Relaxed structures: MgAg2TeSe4

Films of MgAg2TeSe4 with (110) faces were cut to different thicknesses. Each has the bulk's composition, and bare surfaces. Indices refer to the conventional cell of the ordered crystal (Imma). The in-plane lattice was held at the bulk's, and all atoms relaxed.

The (110) surface of MgAg2TeSe4 (Imma), 5.6 Å film, relaxed in PBEsol:
16
Lattice="7.8755 -0.0004 0 -0.0104 7.8755 0 0 0 15.8972" pbc="T T F"
Se 4.125 4.015 5.95
Se 3.983 0.355 6.291
Se 7.715 3.977 6.362
Te 5.861 5.939 6.507
Se 0.104 0.328 6.871
Mg 5.844 2.102 7.011
Ag 2.21 2.165 7.044
Ag 2.186 5.302 7.047
Mg 3.884 0.139 8.887
Ag 0.679 3.793 8.851
Ag 3.816 3.773 8.853
Se 5.65 5.881 9.026
Te 0.047 0.117 9.39
Se 2 6.141 9.535
Se 5.628 2.003 9.606
Se 1.969 1.855 9.947

The (110) surface of MgAg2TeSe4 (Imma), 8.3 Å film, relaxed in PBEsol:
24
Lattice="7.8755 -0.0004 0 -0.0104 7.8755 0 0 0 18.6798" pbc="T T F"
Se 0.058 0.178 6.549
Te 5.898 5.94 6.529
Se 3.933 0.2 6.596
Se 0.005 3.973 6.573
Ag 2.001 5.997 6.574
Ag 1.973 2.065 6.707
Se 3.939 3.956 6.684
Mg 5.909 2.078 6.801
Se 5.864 5.96 9.214
Te 0.053 0.053 9.34
Mg 3.991 0.053 9.34
Ag 0.048 3.991 9.34
Ag 3.985 3.991 9.34
Se 2.025 5.977 9.286
Se 5.946 2.004 9.393
Se 2.107 2.021 9.466
Mg 2.062 5.903 11.879
Se 4.032 4.025 11.996
Ag 5.998 5.916 11.973
Ag 5.97 1.984 12.106
Se 0.09 4.008 12.107
Se 0.037 7.803 12.131
Se 4.038 7.781 12.083
Te 2.073 2.041 12.151

The (110) surface of MgAg2TeSe4 (Imma), 11.1 Å film, relaxed in PBEsol:
32
Lattice="7.8755 -0.0004 0 -0.0104 7.8755 0 0 0 21.4623" pbc="T T F"
Te 5.858 5.863 6.303
Se 7.809 3.871 6.468
Se 0.026 0.048 6.582
Se 3.987 0.114 6.551
Ag 1.969 1.968 6.559
Se 3.942 3.961 6.738
Ag 1.895 5.858 6.799
Mg 5.878 2.005 6.877
Ag 0.079 3.999 9.123
Mg 4.006 0.03 9.216
Se 2.091 1.987 9.296
Te 0.045 0.023 9.361
Ag 3.992 3.988 9.36
Se 5.963 2.037 9.512
Se 2.043 5.95 9.498
Se 5.891 5.957 9.5
Se 4.027 0.05 11.964
Se 0.058 4.011 11.95
Se 4.014 4.078 11.963
Te 2.075 2.056 12.101
Ag 5.98 5.98 12.102
Se 0.115 0.008 12.166
Mg 2.064 5.971 12.246
Ag 5.976 2.017 12.339
Mg 0.091 4.097 14.585
Ag 4.119 0.198 14.663
Se 6.007 6.029 14.724
Ag 0.133 0.13 14.904
Se 2.051 2.075 14.88
Se 1.98 5.989 14.911
Se 6.102 2.163 14.995
Te 4.109 4.111 15.159

The (110) surface of MgAg2TeSe4 (Imma), 13.9 Å film, relaxed in PBEsol:
40
Lattice="7.8755 -0.0004 0 -0.0104 7.8755 0 0 0 24.2449" pbc="T T F"
Te 5.911 5.852 6.375
Se 0.03 0.068 6.64
Se 3.974 0.112 6.56
Ag 1.999 1.982 6.594
Se 3.982 3.942 6.611
Se 7.864 3.914 6.646
Ag 2.026 5.91 6.717
Mg 5.888 2.014 6.835
Mg 3.969 0.014 9.258
Se 2.085 1.992 9.346
Ag 0.029 3.949 9.332
Ag 3.967 3.989 9.255
Te 0.016 0.013 9.365
Se 5.889 1.991 9.442
Se 2.027 5.96 9.437
Se 5.882 5.969 9.494
Se 4.02 4.096 11.954
Se 4.003 0.032 12.142
Te 2.046 2.048 12.122
Ag 5.983 2.048 12.122
Se 0.089 4.065 12.103
Mg 2.04 5.986 12.122
Ag 5.978 5.986 12.122
Se 0.071 0.001 12.29
Se 6.078 2.105 14.803
Se 2.054 6.012 14.808
Se 6.075 6.002 14.751
Ag 4.062 0.148 14.913
Se 2.006 2.105 14.899
Te 4.075 4.083 14.879
Ag 0.124 0.108 14.989
Mg 0.123 4.082 14.987
Mg 6.079 2.082 17.41
Ag 2.055 6.062 17.528
Se 0.109 0.155 17.633
Se 4.103 0.182 17.599
Se 4.061 4.028 17.605
Ag 2.092 2.114 17.651
Se 0.117 3.985 17.685
Te 6.045 6.119 17.87
